Relaxed structures: LuLaTe6

Biaxial strain was applied to a sheet of LuLaTe6 in its plane. Positive strain is tensile. Only the atoms relaxed in the strained cells.

A sheet of LuLaTe6, relaxed in PBEsol (VASP):
8
Lattice="4.3065 0 0 0 4.3065 0 0 0 22.1993" pbc="T T F"
Te 2.153 0 6.519
Te 0 2.153 6.519
Lu 0 0 8.952
Te 2.153 2.153 9.815
Te 0 0 12.079
La 2.153 2.153 13.105
Te 2.153 0 15.684
Te 0 2.153 15.684

A sheet of LuLaTe6, relaxed in PBE (SIESTA):
8
Lattice="4.4138 0 0 0 4.4138 0 0 0 22.1993" pbc="T T F"
Te 2.207 0 6.44
Te 0 2.207 6.44
Lu 0 0 8.921
Te 2.207 2.207 9.796
Te 0 0 12.086
La 2.207 2.207 13.137
Te 2.207 0 15.768
Te 0 2.207 15.768

A sheet of LuLaTe6, -2.4% biaxial strain in its plane, relaxed in PBEsol (VASP):
8
Lattice="4.2033 0 0 0 4.2033 0 0 0 22.1993" pbc="T T F"
Te 2.102 0 6.445
Te 0 2.102 6.445
Lu 0 0 8.905
Te 2.102 2.102 9.811
Te 0 0 12.065
La 2.102 2.102 13.153
Te 2.102 0 15.767
Te 0 2.102 15.767

A sheet of LuLaTe6, -2.4% biaxial strain in its plane, relaxed in r2SCAN (VASP):
8
Lattice="4.2541 0 0 0 4.2541 0 0 0 22.1993" pbc="T T F"
Te 2.127 0 6.36
Te 0 2.127 6.36
Lu 0 0 8.885
Te 2.127 2.127 9.779
Te 0 0 12.094
La 2.127 2.127 13.182
Te 2.127 0 15.848
Te 0 2.127 15.848

A sheet of LuLaTe6, -2.4% biaxial strain in its plane, relaxed in PBE (SIESTA):
8
Lattice="4.3082 0 0 0 4.3082 0 0 0 22.1993" pbc="T T F"
Te 2.154 0 6.361
Te 0 2.154 6.361
Lu 0 0 8.873
Te 2.154 2.154 9.794
Te 0 0 12.077
La 2.154 2.154 13.186
Te 2.154 0 15.853
Te 0 2.154 15.853

A sheet of LuLaTe6, -1.2% biaxial strain in its plane, relaxed in PBEsol (VASP):
8
Lattice="4.2549 0 0 0 4.2549 0 0 0 22.1993" pbc="T T F"
Te 2.127 0 6.48
Te 0 2.127 6.48
Lu 0 0 8.932
Te 2.127 2.127 9.814
Te 0 0 12.073
La 2.127 2.127 13.127
Te 2.127 0 15.725
Te 0 2.127 15.725

A sheet of LuLaTe6, -1.2% biaxial strain in its plane, relaxed in PBE (SIESTA):
8
Lattice="4.3612 0 0 0 4.3612 0 0 0 22.1993" pbc="T T F"
Te 2.181 0 6.4
Te 0 2.181 6.4
Lu 0 0 8.897
Te 2.181 2.181 9.794
Te 0 0 12.079
La 2.181 2.181 13.161
Te 2.181 0 15.813
Te 0 2.181 15.813

A sheet of LuLaTe6, +1.2% biaxial strain in its plane, relaxed in PBEsol (VASP):
8
Lattice="4.3583 0 0 0 4.3583 0 0 0 22.1993" pbc="T T F"
Te 2.179 0 6.561
Te 0 2.179 6.561
Lu 0 0 8.97
Te 2.179 2.179 9.815
Te 0 0 12.084
La 2.179 2.179 13.085
Te 2.179 0 15.64
Te 0 2.179 15.64

A sheet of LuLaTe6, +1.2% biaxial strain in its plane, relaxed in PBE (SIESTA):
8
Lattice="4.4671 0 0 0 4.4671 0 0 0 22.1993" pbc="T T F"
Te 2.234 0 6.475
Te 0 2.234 6.475
Lu 0 0 8.939
Te 2.234 2.234 9.8
Te 0 0 12.086
La 2.234 2.234 13.119
Te 2.234 0 15.731
Te 0 2.234 15.731

A sheet of LuLaTe6, +2.4% biaxial strain in its plane, relaxed in PBEsol (VASP):
8
Lattice="4.41 0 0 0 4.41 0 0 0 22.1993" pbc="T T F"
Te 2.205 0 6.602
Te 0 2.205 6.602
Lu 0 0 8.985
Te 2.205 2.205 9.814
Te 0 0 12.088
La 2.205 2.205 13.067
Te 2.205 0 15.599
Te 0 2.205 15.599

A sheet of LuLaTe6, +2.4% biaxial strain in its plane, relaxed in PBE (SIESTA):
8
Lattice="4.5201 0 0 0 4.5201 0 0 0 22.1993" pbc="T T F"
Te 2.26 0 6.509
Te 0 2.26 6.509
Lu 0 0 8.953
Te 2.26 2.26 9.799
Te 0 0 12.089
La 2.26 2.26 13.103
Te 2.26 0 15.697
Te 0 2.26 15.697
